CoAu2Ni2 (I4mm)

CoAu2Ni2 was built from CoPd2Ni2 (I4mm; itself made from Ni by substitution) by replacing Pd by Au.

Method
PBEsol: plane-wave DFT (our DFT code), gave the structure
HSE06: hybrid DFT (our DFT code), at the PBEsol geometry
PET-OMat-S: machine-learned potential, relaxed for itself
r2SCAN: meta-GGA DFT (VASP), at the PBEsol geometry

Computing times, on virtual CPUs of a shared AMD EPYC server
Method | k-points | One run
PBEsol (our DFT code) | 13×13×13 | 2.6 min on 1 CPU
r2SCAN (VASP) | 13×13×13 | not given
MS-PBEl (VASP) | 13×13×13 | not given
HSE06 (our DFT code) | 11×11×11 | 68 s on 16 CPUs
HSE12 (our DFT code) | 11×11×11 | 1.7 min on 16 CPUs
PET-OMat-S | n/a | under 1 s on 1 CPU
PBEsol+DMFT (w2dynamics) | 14×14×14 | not given
One run is the wall time to compute the 5-atom cell from scratch, at fixed geometry with those k-points, plus any analysis of its bands, orbitals and charges, which differs between methods. DMFT's k-points and times are for primitive cells, which can have fewer atoms, and one run covers its bands and all the iterations of its loop.

HSE06 tends to make a metal's bands too wide and its moments too large, so a GGA is often nearer to measurement. The density of states is a broadened average over interpolated bands, and can be 20% or more from the value at the Fermi level itself. The spins were started parallel, and another order may lie lower.

Structure
The crystal is tetragonal, I4mm (No. 107), with a = 2.714 Å, c = 17.788 Å. Its sites are Co 2a (0, 0, 0.3897); Ni 2a (0, 0, 0.6001), 2a (0, 0, 0.8097); Au 2a (0, 0, 0.9968), 2a (0, 0, 0.2036).

Properties
Formation energy (eV/atom): PBEsol gives 0.126, PET-OMat-S gives 0.118
Spin moment per atom (μB): PBEsol gives 0.51, HSE06 gives 0.75, r2SCAN gives 0.61
Volume per atom (Å³): PBEsol gives 13.11, PET-OMat-S gives 13.68
Bulk modulus (GPa): PET-OMat-S gives 165
Density of states at E_F (states/eV per atom): PBEsol gives 1.03, HSE06 gives 0.22, r2SCAN gives 0.87

It has no band gap in PBEsol, and the states at the Fermi level are mainly Ni d and Co d. It has none in HSE06 or HSE12 either. Dynamical mean-field theory (PBEsol+DMFT in w2dynamics; U = 7.3 eV and J = 0.88 eV on Co d; U = 8.5 eV and J = 0.93 eV on Ni d) describes the paramagnet at 600 K. Such results depend on U and J. The paramagnet is a metal whose quasiparticles are damped, so its mass enhancement is rough. It has a mass enhancement of 4.6 and unscreened d moments of up to 1.5 μB.

Stability
At 0 K, PET-OMat-S finds no imaginary vibration in a supercell of 80 atoms. In PBEsol it is unstable against its elements.